Relaxed structures: Ga4AlSb5

One point defect at a time was put into Ga4AlSb5: Al vacancy; Sb-on-Al antisite. The perfect cell has 50 atoms. Its lattice was held, and the atoms relaxed.

A neutral Al vacancy in Ga4AlSb5 (I-4m2), 50-atom cell, relaxed in r2SCAN:
{"group": "I-4", "cell": {"a": 9.724, "c": 30.633}, "sites": [["Al", "8g", 0.1086, 0.1962, 0.2511], ["Ga", "4f", 0, 0.5, 0.1506], ["Ga", "4f", 0, 0.5, 0.5507], ["Ga", "8g", 0.0954, 0.2033, 0.6514], ["Ga", "8g", 0.099, 0.2002, 0.4497], ["Ga", "8g", 0.0996, 0.1999, 0.0504], ["Ga", "8g", 0.1016, 0.2056, 0.8483], ["Sb", "2a", 0, 0, 0], ["Sb", "4e", 0, 0, 0.1997], ["Sb", "4e", 0, 0, 0.3993], ["Sb", "8g", 0.0893, 0.6788, 0.7036], ["Sb", "8g", 0.0985, 0.7026, 0.3], ["Sb", "8g", 0.0999, 0.6994, 0.5002], ["Sb", "8g", 0.1001, 0.7009, 0.8996], ["Sb", "8g", 0.1012, 0.6999, 0.1005]]}

A neutral Al vacancy in Ga4AlSb5 (I-4m2), 50-atom cell, relaxed in PBEsol:
{"group": "I-4", "cell": {"a": 9.695, "c": 30.49}, "sites": [["Al", "8g", 0.1102, 0.6956, 0.0013], ["Ga", "4e", 0, 0, 0.0993], ["Ga", "4e", 0, 0, 0.3011], ["Ga", "8g", 0.0928, 0.705, 0.4025], ["Ga", "8g", 0.0984, 0.6997, 0.1994], ["Ga", "8g", 0.0991, 0.7, 0.8007], ["Ga", "8g", 0.1025, 0.7082, 0.5972], ["Sb", "2d", 0, 0.5, 0.75], ["Sb", "4f", 0, 0.5, 0.1484], ["Sb", "4f", 0, 0.5, 0.5502], ["Sb", "8g", 0.0853, 0.1698, 0.4564], ["Sb", "8g", 0.0978, 0.2037, 0.0499], ["Sb", "8g", 0.0999, 0.1993, 0.2502], ["Sb", "8g", 0.1004, 0.2009, 0.649], ["Sb", "8g", 0.1024, 0.2007, 0.851]]}

A neutral Sb-on-Al antisite in Ga4AlSb5 (I-4m2), 50-atom cell, relaxed in r2SCAN:
50
Lattice="8.6976 -4.3488 0 -4.3488 -8.6976 0 -2.1744 6.5232 -15.3164" pbc="T T T"
Al -4.336 0.043 -15.306
Al -0.013 -0.043 -15.306
Sb 2.196 -4.347 -13.77
Sb -2.174 0 -13.763
Sb 2.152 -0.002 -13.77
Sb -1.976 -4.352 -13.609
Sb -2.373 4.352 -13.609
Ga 2.163 -6.478 -12.188
Ga 2.174 -2.174 -12.233
Ga -2.16 -2.134 -12.186
Ga -2.189 2.134 -12.186
Ga 2.186 2.129 -12.188
Sb 0 -6.523 -10.67
Sb -4.349 -2.173 -10.694
Sb 0.013 -2.163 -10.689
Sb 4.336 -2.186 -10.689
Sb 0.001 2.173 -10.694
Ga -4.349 -4.349 -9.178
Ga -0.01 -4.342 -9.172
Ga 4.342 -4.35 -9.169
Ga 0.006 0.001 -9.169
Ga 4.359 -0.006 -9.172
Sb 2.179 -8.693 -7.659
Sb -2.179 -4.353 -7.659
Sb 2.17 -4.344 -7.657
Sb -2.174 0 -7.658
Sb 2.179 -0.005 -7.657
Ga -2.181 -6.534 -6.145
Ga 2.181 -6.513 -6.145
Ga -2.173 -2.181 -6.148
Ga 2.174 -2.174 -6.138
Ga 6.522 -2.168 -6.148
Sb -4.36 -6.51 -4.627
Sb 0 -6.523 -4.646
Sb 4.36 -6.536 -4.627
Sb -0.001 -2.175 -4.622
Sb 4.35 -2.174 -4.622
Ga 0.046 -8.686 -3.128
Ga 4.349 -8.698 -3.083
Ga -0.046 -4.361 -3.128
Ga 4.389 -4.364 -3.131
Ga -0.04 0.015 -3.131
Sb -2.171 -8.499 -1.708
Sb 2.171 -4.547 -1.708
Sb 6.523 -4.349 -1.553
Sb 2.177 -8.719 -1.546
Sb -2.177 -4.327 -1.546
Al 2.218 -10.884 -0.01
Al 6.48 -6.511 -0.01
Sb 2.174 -2.174 0

A neutral Sb-on-Al antisite in Ga4AlSb5 (I-4m2), 50-atom cell, relaxed in PBEsol:
50
Lattice="8.6715 -4.3357 0 -4.3357 -8.6715 0 -2.1679 6.5036 -15.2451" pbc="T T T"
Al -4.329 0.035 -15.225
Al -0.006 -0.035 -15.225
Sb 2.176 -4.33 -13.705
Sb -2.168 0 -13.695
Sb 2.16 -0.006 -13.705
Sb -1.984 -4.339 -13.548
Sb -2.352 4.339 -13.548
Ga 2.168 -2.168 -12.175
Ga 2.163 -6.452 -12.133
Ga -2.161 -2.124 -12.127
Ga -2.175 2.124 -12.127
Ga 2.173 2.116 -12.133
Sb 0 -6.504 -10.629
Sb -4.338 -2.166 -10.638
Sb 0.011 -2.161 -10.643
Sb 4.325 -2.175 -10.643
Sb 0.002 2.166 -10.638
Ga -4.336 -4.336 -9.13
Ga -0.01 -4.332 -9.131
Ga 4.331 -4.331 -9.125
Ga 0.005 -0.004 -9.125
Ga 4.346 -0.004 -9.131
Sb 2.172 -8.666 -7.622
Sb -2.172 -4.341 -7.622
Sb 2.163 -4.332 -7.623
Sb -2.168 0 -7.622
Sb 2.173 -0.004 -7.623
Ga -2.172 -6.514 -6.114
Ga 2.172 -6.493 -6.114
Ga -2.172 -2.173 -6.12
Ga 2.168 -2.168 -6.115
Ga 6.508 -2.163 -6.12
Sb -4.343 -6.492 -4.602
Sb 0 -6.504 -4.616
Sb 4.343 -6.515 -4.602
Sb -0.002 -2.17 -4.607
Sb 4.338 -2.166 -4.607
Ga 0.052 -8.666 -3.112
Ga 4.336 -8.671 -3.07
Ga -0.052 -4.341 -3.112
Ga 4.38 -4.343 -3.119
Ga -0.044 0.007 -3.119
Sb -2.165 -8.486 -1.697
Sb 2.165 -4.521 -1.697
Sb 2.174 -8.68 -1.54
Sb -2.174 -4.327 -1.54
Sb 6.504 -4.336 -1.55
Al 2.203 -10.846 -0.02
Al 6.469 -6.497 -0.02
Sb 2.168 -2.168 -0.001
